Relaxed structures: ZnSe

The amount of Fe in ZnSe was varied, by putting it in place of one Zn atom in cells of 36, 16 and 8 atoms. In each cell the atoms and the lattice relaxed.

ZnSe (P63mc), relaxed in r2SCAN+rVV10:
{"group": "P6_3mc", "cell": {"a": 3.98, "c": 6.545}, "sites": [["Se", "2b", "1/3", "2/3", 0.3794], ["Zn", "2b", "1/3", "2/3", 0.0056]]}

Fe substituting for Zn in ZnSe (P63mc), 5.56% Fe, spin-polarized, relaxed in r2SCAN:
{"group": "R3m", "cell": {"a": 12.003, "c": 19.715}, "sites": [["Fe", "3a", 0, 0, 0.8901], ["Se", "3a", 0, 0, 0.015], ["Se", "3a", 0, 0, 0.3488], ["Se", "3a", 0, 0, 0.6822], ["Se", "9b", 0.2221, 0.111, 0.5154], ["Se", "9b", 0.2222, 0.4444, 0.8489], ["Se", "9b", 0.2222, 0.1111, 0.8487], ["Se", "18c", 0.0002, 0.3335, 0.6821], ["Zn", "3a", 0, 0, 0.2241], ["Zn", "3a", 0, 0, 0.5576], ["Zn", "9b", 0.2219, 0.111, 0.0576], ["Zn", "9b", 0.222, 0.444, 0.3907], ["Zn", "9b", 0.2222, 0.4444, 0.0573], ["Zn", "18c", 0.0003, 0.3335, 0.224]]}

Fe substituting for Zn in ZnSe (P63mc), 5.56% Fe, spin-polarized, relaxed in PBEsol:
{"group": "R3m", "cell": {"a": 11.924, "c": 19.585}, "sites": [["Fe", "3a", 0, 0, 0.89], ["Se", "3a", 0, 0, 0.0134], ["Se", "3a", 0, 0, 0.3488], ["Se", "3a", 0, 0, 0.6822], ["Se", "9b", 0.2198, 0.1099, 0.8493], ["Se", "9b", 0.2221, 0.111, 0.5154], ["Se", "9b", 0.2222, 0.1111, 0.182], ["Se", "18c", 0.0002, 0.3334, 0.6821], ["Zn", "3a", 0, 0, 0.2241], ["Zn", "3a", 0, 0, 0.5577], ["Zn", "9b", 0.2214, 0.1107, 0.0574], ["Zn", "9b", 0.2221, 0.4442, 0.391], ["Zn", "9b", 0.2222, 0.4443, 0.0573], ["Zn", "18c", 0.0002, 0.3333, 0.5573]]}

Fe substituting for Zn in ZnSe (P63mc), 5.56% Fe, spin-polarized, relaxed in r2SCAN+rVV10:
{"group": "R3m", "cell": {"a": 11.945, "c": 19.634}, "sites": [["Fe", "3a", 0, 0, 0.8901], ["Se", "3a", 0, 0, 0.0149], ["Se", "3a", 0, 0, 0.3487], ["Se", "3a", 0, 0, 0.6822], ["Se", "9b", 0.2221, 0.111, 0.5153], ["Se", "9b", 0.2222, 0.1111, 0.8487], ["Se", "9b", 0.2222, 0.4444, 0.8488], ["Se", "18c", 0.0002, 0.3335, 0.682], ["Zn", "3a", 0, 0, 0.2241], ["Zn", "3a", 0, 0, 0.5577], ["Zn", "9b", 0.2219, 0.1109, 0.0577], ["Zn", "9b", 0.222, 0.444, 0.3907], ["Zn", "9b", 0.2222, 0.4444, 0.0574], ["Zn", "18c", 0.0003, 0.3335, 0.2241]]}

Fe substituting for Zn in ZnSe (P63mc), 12.5% Fe, spin-polarized, relaxed in r2SCAN:
16
Lattice="-3.9947 -0.0105 -6.5761 3.9947 -0.0105 -6.5761 -3.9947 -6.949 -0.011" pbc="T T T"
Se -3.995 -4.631 -10.667
Se -1.996 -1.168 -10.656
Zn -2.007 -5.803 -9.84
Zn 0 -2.333 -9.836
Se -5.994 -5.817 -7.384
Se -1.996 -5.817 -7.384
Se -3.995 -2.338 -7.364
Se 0 -2.326 -7.369
Fe 0 -4.641 -6.558
Zn -3.995 -4.651 -6.545
Zn -1.995 -1.173 -6.54
Zn 1.995 -1.173 -6.54
Se -3.995 -4.637 -4.087
Se -1.998 -1.158 -4.08
Zn -1.988 -5.792 -3.264
Zn 0 -2.313 -3.243

Fe substituting for Zn in ZnSe (P63mc), 12.5% Fe, spin-polarized, relaxed in PBEsol:
16
Lattice="-3.9699 -0.0025 -6.5286 3.9699 -0.0025 -6.5286 -3.9699 -6.8769 -0.0027" pbc="T T T"
Se -3.97 -4.587 -10.615
Se -1.986 -1.15 -10.578
Zn -1.991 -5.733 -9.756
Zn 0 -2.295 -9.755
Se -5.973 -5.721 -7.311
Se -1.967 -5.721 -7.311
Se -3.97 -2.295 -7.316
Se 0 -2.319 -7.307
Zn -3.97 -4.589 -6.49
Fe 0 -4.59 -6.504
Zn -1.982 -1.147 -6.494
Zn 1.982 -1.147 -6.494
Se -3.97 -4.587 -4.05
Se -1.984 -1.147 -4.05
Zn -1.978 -5.731 -3.227
Zn 0 -2.298 -3.227

Fe substituting for Zn in ZnSe (P63mc), 12.5% Fe, spin-polarized, relaxed in r2SCAN+rVV10:
16
Lattice="-3.975 -0.0104 -6.5496 3.975 -0.0104 -6.5496 -3.975 -6.9162 -0.011" pbc="T T T"
Se -3.975 -4.607 -10.626
Se -1.987 -1.162 -10.614
Zn -1.997 -5.775 -9.8
Zn 0 -2.322 -9.795
Se -5.964 -5.79 -7.355
Se -1.986 -5.79 -7.355
Se -3.975 -2.327 -7.335
Se 0 -2.315 -7.34
Zn -3.975 -4.63 -6.517
Fe 0 -4.62 -6.531
Zn -1.986 -1.168 -6.512
Zn 1.986 -1.168 -6.512
Se -3.975 -4.615 -4.072
Se -1.988 -1.151 -4.064
Zn -1.978 -5.764 -3.25
Zn 0 -2.301 -3.229

Fe substituting for Zn in ZnSe (P63mc), 12.5% Fe, spin-polarized, relaxed in HISS:
16
Lattice="-3.9989 -0.0147 -6.5805 3.9989 -0.0147 -6.5805 -3.9989 -6.9689 -0.0155" pbc="T T T"
Se -2 -1.179 -10.664
Se -3.999 -4.645 -10.647
Zn -2.008 -5.83 -9.854
Zn 0 -2.346 -9.853
Se -5.984 -5.852 -7.399
Se -2.014 -5.852 -7.399
Se -3.999 -2.35 -7.363
Se 0 -2.312 -7.385
Zn -3.999 -4.67 -6.555
Fe 0 -4.653 -6.566
Zn -1.998 -1.182 -6.545
Zn 1.998 -1.182 -6.545
Se -3.999 -4.654 -4.092
Se -1.999 -1.164 -4.084
Zn -1.991 -5.815 -3.273
Zn 0 -2.316 -3.24

Fe substituting for Zn in ZnSe (P63mc), 12.5% Fe, spin-polarized, relaxed in HSE06:
16
Lattice="-4.0222 -0.0158 -6.6139 4.0222 -0.0158 -6.6139 -4.0222 -7.0102 -0.0166" pbc="T T T"
Se -4.022 -4.675 -10.714
Se -2.01 -1.186 -10.717
Zn -2.02 -5.864 -9.904
Zn 0 -2.363 -9.899
Se -6.029 -5.883 -7.434
Se -2.016 -5.883 -7.434
Se -4.022 -2.367 -7.404
Se 0 -2.338 -7.415
Zn -4.022 -4.701 -6.59
Fe 0 -4.681 -6.6
Zn -2.011 -1.189 -6.58
Zn 2.011 -1.189 -6.58
Se -4.022 -4.681 -4.114
Se -2.012 -1.17 -4.103
Zn -2.002 -5.848 -3.29
Zn 0 -2.332 -3.262

Fe substituting for Zn in ZnSe (P63mc), 25% Fe, spin-polarized, relaxed in r2SCAN:
8
Lattice="3.9995 0 0 -1.9998 3.4637 0 0 0 13.1859" pbc="T T T"
Fe 0 2.309 0.045
Se 0 2.309 2.494
Zn 2 1.155 3.344
Se 2 1.155 5.809
Zn 0 2.309 6.631
Se 0 2.309 9.095
Zn 2 1.155 9.916
Se 2 1.155 12.379

Fe substituting for Zn in ZnSe (P63mc), 25% Fe, spin-polarized, relaxed in PBEsol:
8
Lattice="3.9422 0 0 -1.9711 3.4141 0 0 0 13.1019" pbc="T T T"
Fe 0 2.276 0.035
Se 0 2.276 2.433
Zn 1.971 1.138 3.313
Se 1.971 1.138 5.754
Zn 0 2.276 6.6
Se 0 2.276 9.041
Zn 1.971 1.138 9.886
Se 1.971 1.138 12.332

Fe substituting for Zn in ZnSe (P63mc), 25% Fe, spin-polarized, relaxed in r2SCAN+rVV10:
8
Lattice="3.9793 0 0 -1.9896 3.4462 0 0 0 13.137" pbc="T T T"
Fe 0 2.297 0.046
Se 0 2.297 2.484
Zn 1.99 1.149 3.334
Se 1.99 1.149 5.786
Zn 0 2.297 6.607
Se 0 2.297 9.059
Zn 1.99 1.149 9.88
Se 1.99 1.149 12.33
